Relaxed structures: Sb2SeSTe

The amount of Hg in Sb2SeSTe was varied, by putting it in place of one Sb atom (next to 2 S, 1 Se and 3 Te) in cells of 40, 20 and 10 atoms. In each cell the atoms and the lattice relaxed.

Hg substituting for Sb (next to 2 S, 1 Se and 3 Te) in Sb2SeSTe (P2/m), 6.25% Hg, relaxed in PBE+D3(BJ):
40
Lattice="-4.0784 -2.3547 9.4742 10.1478 -3.4932 -0.0117 2.0487 10.5349 -0.0117" pbc="T T T"
Te 4.003 0.039 0.005
Te 8.152 -0.001 0.048
Te 2.036 3.447 0.005
Te 6.122 3.535 0.031
Te 10.153 3.527 0.02
Te 8.131 7.029 0.02
Te 4.075 7.06 0.048
Sb 5.99 -1.057 1.94
Sb 2.08 5.716 1.94
Sb 10.335 5.967 1.98
Sb 4.105 2.37 2.082
Sb 8.135 2.36 2.11
Sb 6.111 5.865 2.11
Sb 1.965 -1.175 2.183
Sb -0.035 2.289 2.183
S 8.205 -2.354 3.425
S 6.086 1.199 3.418
S 4.081 4.671 3.418
S 2.064 8.283 3.425
Se 4.017 -2.286 3.622
Se 0.029 4.621 3.622
Se 8.183 4.725 3.584
Se 2.092 1.208 3.673
Se 8.077 -0.037 5.885
Se 0.087 0.05 5.917
Se 6.085 3.513 5.852
Se 4.007 7.014 5.885
S 5.891 -3.422 6.009
S -0.018 6.813 6.009
S 4.058 0.008 6.08
S 2.036 3.51 6.08
Hg -2.135 -1.232 6.516
Sb 6.033 -1.143 7.413
Sb 4.035 2.33 7.386
Sb 8.123 2.364 7.426
Sb 2.027 5.797 7.413
Sb 6.109 5.853 7.426
Sb 1.99 -1.206 7.504
Sb -0.05 2.326 7.504
Te -3.973 -2.294 9.41

Hg substituting for Sb (next to 2 S, 1 Se and 3 Te) in Sb2SeSTe (P2/m), 12.5% Hg, relaxed in PBE+D3(BJ):
20
Lattice="-4.0374 6.9931 0 -8.0712 0.0021 -0.0022 0.0022 4.6633 9.5123" pbc="T T T"
Te -7.95 0.072 0.012
Te -4.115 0.058 0.048
Te -6.045 3.4 0.048
Te -2.02 3.496 0.063
Sb -6.048 5.833 1.785
Sb -8.104 2.326 2.171
Sb -3.984 2.362 2.192
Sb -10.112 5.805 2.171
S -4.019 4.657 3.473
S -6.052 8.177 3.473
Se -8.026 4.69 3.631
Se -10.079 8.167 3.679
Se -2.003 3.506 5.916
Se -3.94 7.05 5.933
S -6.049 3.314 6.114
S -8.229 7.091 6.114
Hg -6.129 5.785 6.671
Sb -2.007 5.82 7.511
Sb -4.038 9.338 7.511
Sb -8.083 9.32 7.561

Hg substituting for Sb (next to 2 S, 1 Se and 3 Te) in Sb2SeSTe (P2/m), 25% Hg, relaxed in PBE+D3(BJ):
10
Lattice="-2.0203 3.4993 0 5.9509 3.4358 -0.1958 -1.764 -1.0184 -9.4601" pbc="T T T"
Te 0.048 2.361 -9.543
Te -1.733 -1.001 -9.337
Sb 2.187 1.263 -7.694
Sb -1.822 1.281 -7.266
S 2.118 3.556 -6.177
Se 0.256 0.148 -5.818
Se 4.121 2.379 -3.78
S -0.112 2.268 -3.342
Hg 2.086 1.205 -2.498
Sb 3.995 4.639 -2.186
